Pt4P3N5 (R3)

This crystal was built from PtN2 (Pa-3) by replacing 37.5% of the N by P in an ordered pattern.

We optimised the atoms and lattice with plane-wave HSE06 in our DFT code, keeping the symmetry. For comparison we relaxed it with r2SCAN (our DFT code) and the machine-learned potential MACE-MPA-0.

Computing times, on virtual CPUs of a shared AMD EPYC server
Method | k-points | One run
HSE06 (our DFT code) | 7×7×7 | 95 s on 8 CPUs
HSE06 (VASP) | 3×3×3 | not given
r2SCAN (our DFT code) | 7×7×7 | 1.8 min on 1 CPU
rSCAN (VASP) | 7×7×7 | not given
MS-PBEl (VASP) | 7×7×7 | not given
HISS (our DFT code) | 3×3×3 | 83 s on 1 CPU
MACE-MPA-0 | n/a | under 1 s on 1 CPU
One run is the wall time to compute the 12-atom cell from scratch, at fixed geometry with those k-points, plus any analysis of its bands, orbitals and charges, which differs between methods. Semilocal runs correct the energies, forces and stresses of HSE06 (VASP) and HISS (our DFT code) for a coarse k-mesh, and a single run's time leaves them out.

Spin-orbit coupling is left out of the properties listed below, though the crystal holds Pt. The formation energy's elemental references include orthorhombic P.

data_Pt4P3N5
_symmetry_space_group_name_H-M 'R3'
_symmetry_Int_Tables_number 146
_cell_length_a 7.275
_cell_length_b 7.275
_cell_length_c 8.988
_cell_angle_alpha 90
_cell_angle_beta 90
_cell_angle_gamma 120
loop_
_atom_site_label
_atom_site_fract_x
_atom_site_fract_y
_atom_site_fract_z
P1 0.0581 0.4417 0.0292
N1 0.298 0.4003 0.3029
N2 0 0 0.9207
N3 0 0 0.0777
Pt1 0.335 0.1737 0.1661
Pt2 0 0 0.5071

At 0 K, PBEsol in our DFT code finds no imaginary vibration at the zone centre.

Property | Method and value
Band gap (eV) | HSE06 gives 1.05, r2SCAN gives 0.27
Formation energy (eV/atom) | HSE06 gives −0.020, r2SCAN gives −0.086, MACE-MPA-0 gives 0.083
Volume per atom (Å³) | HSE06 gives 11.44, r2SCAN gives 11.72, MACE-MPA-0 gives 12.59
Bulk modulus (GPa) | MACE-MPA-0 gives 116
Shear modulus (GPa) | MACE-MPA-0 gives 40
Debye temperature from elasticity (K) | MACE-MPA-0 gives 282

In HSE06 the gap is indirect. In VASP, HSE06 gives a formation energy of −0.062 eV/atom. PBEsol in our DFT code disagrees on the shear modulus, giving 129 GPa. The hybrid HISS in our DFT code disagrees on the band gap, giving 1.59 eV.